Relaxed structures: GeBiSb3Te7

One point defect at a time was put into GeBiSb3Te7: Te vacancy (site 5 of 7); Bi-on-Te antisite (site 6 of 7); Ge interstitial. The perfect cell has 36 atoms. Its lattice was held, and the atoms relaxed.

GeBiSb3Te7 (P3m1), relaxed in rVV10:
{"group": "P3m1", "cell": {"a": 4.398, "c": 24.017}, "sites": [["Bi", "1b", "1/3", "2/3", 0.0846], ["Ge", "1a", 0, 0, 0.5007], ["Sb", "1b", "1/3", "2/3", 0.3443], ["Sb", "1c", "2/3", "1/3", 0.657], ["Sb", "1c", "2/3", "1/3", 0.9127], ["Te", "1a", 0, 0, 0.2729], ["Te", "1a", 0, 0, 0.7286], ["Te", "1a", 0, 0, 0.9967], ["Te", "1b", "1/3", "2/3", 0.5722], ["Te", "1b", "1/3", "2/3", 0.8411], ["Te", "1c", "2/3", "1/3", 0.1597], ["Te", "1c", "2/3", "1/3", 0.4294]]}

A neutral Te vacancy (site 5 of 7) in GeBiSb3Te7 (P3m1), 36-atom cell, relaxed in rVV10:
35
Lattice="0 7.6175 0 -6.5969 -3.8087 0 0 0 24.0168" pbc="T T T"
Te -4.405 -0.052 0.069
Te -2.204 3.756 0.068
Te -0.007 7.564 0.06
Sb -4.399 2.498 2.068
Sb -0.006 2.504 2.085
Sb -2.21 6.307 2.068
Te -2.21 1.224 3.788
Te -4.399 5.032 3.788
Te -0.006 5.036 3.787
Te -4.385 0.006 6.517
Te -2.214 3.815 6.518
Te -0.001 7.599 6.519
Sb 0 2.544 8.024
Sb -2.198 -1.256 8.344
Sb -4.393 2.55 8.345
Te -4.402 -2.536 10.305
Te -2.197 1.273 10.305
Te -0.001 5.083 10.294
Ge -4.155 0.179 12.022
Ge -6.587 3.52 12.004
Ge -2.438 3.994 12.019
Te -2.228 -1.243 13.697
Te -4.367 2.564 13.696
Sb -1.631 1.587 15.624
Sb -4.905 -2.238 15.656
Sb -6.588 1.195 15.913
Te -4.405 0.005 17.435
Te -2.183 3.805 17.422
Te -0.001 7.595 17.496
Te -4.397 2.487 20.164
Te -0.005 2.495 20.186
Te -2.212 6.293 20.164
Bi -2.19 1.228 21.972
Bi -4.418 5.037 21.974
Bi -0.006 5.036 21.967

A neutral Bi-on-Te antisite (site 6 of 7) in GeBiSb3Te7 (P3m1), 36-atom cell, relaxed in rVV10:
{"group": "P31m", "cell": {"a": 7.617, "c": 24.017}, "sites": [["Bi", "1a", 0, 0, 0.0044], ["Bi", "3c", 0, 0.6685, 0.9153], ["Ge", "1a", 0, 0, 0.4988], ["Ge", "2b", "1/3", "2/3", 0.4994], ["Sb", "3c", 0, 0.3258, 0.0872], ["Sb", "3c", 0, 0.3327, 0.342], ["Sb", "3c", 0, 0.6671, 0.6565], ["Te", "1a", 0, 0, 0.2698], ["Te", "1a", 0, 0, 0.7286], ["Te", "2b", "1/3", "2/3", 0.0035], ["Te", "2b", "1/3", "2/3", 0.2705], ["Te", "2b", "1/3", "2/3", 0.7277], ["Te", "3c", 0, 0.3305, 0.8392], ["Te", "3c", 0, 0.3337, 0.5706], ["Te", "3c", 0, 0.6667, 0.4279], ["Te", "3c", 0, 0.6716, 0.16]]}

A neutral Ge interstitial in GeBiSb3Te7 (P3m1), 36-atom cell, relaxed in rVV10:
{"group": "P31m", "cell": {"a": 7.617, "c": 24.017}, "sites": [["Bi", "1a", 0, 0, 0.9301], ["Bi", "2b", "1/3", "2/3", 0.9259], ["Ge", "1a", 0, 0, 0.7821], ["Ge", "3c", 0, 0.3323, 0.491], ["Sb", "1a", 0, 0, 0.6393], ["Sb", "2b", "1/3", "2/3", 0.6451], ["Sb", "3c", 0, 0.6667, 0.3407], ["Sb", "3c", 0, 0.6688, 0.0957], ["Te", "1a", 0, 0, 0.166], ["Te", "1a", 0, 0, 0.4246], ["Te", "2b", "1/3", "2/3", 0.1653], ["Te", "2b", "1/3", "2/3", 0.4247], ["Te", "3c", 0, 0.3352, 0.2707], ["Te", "3c", 0, 0.3354, 0.0105], ["Te", "3c", 0, 0.3395, 0.7175], ["Te", "3c", 0, 0.6625, 0.8497], ["Te", "3c", 0, 0.6665, 0.564]]}
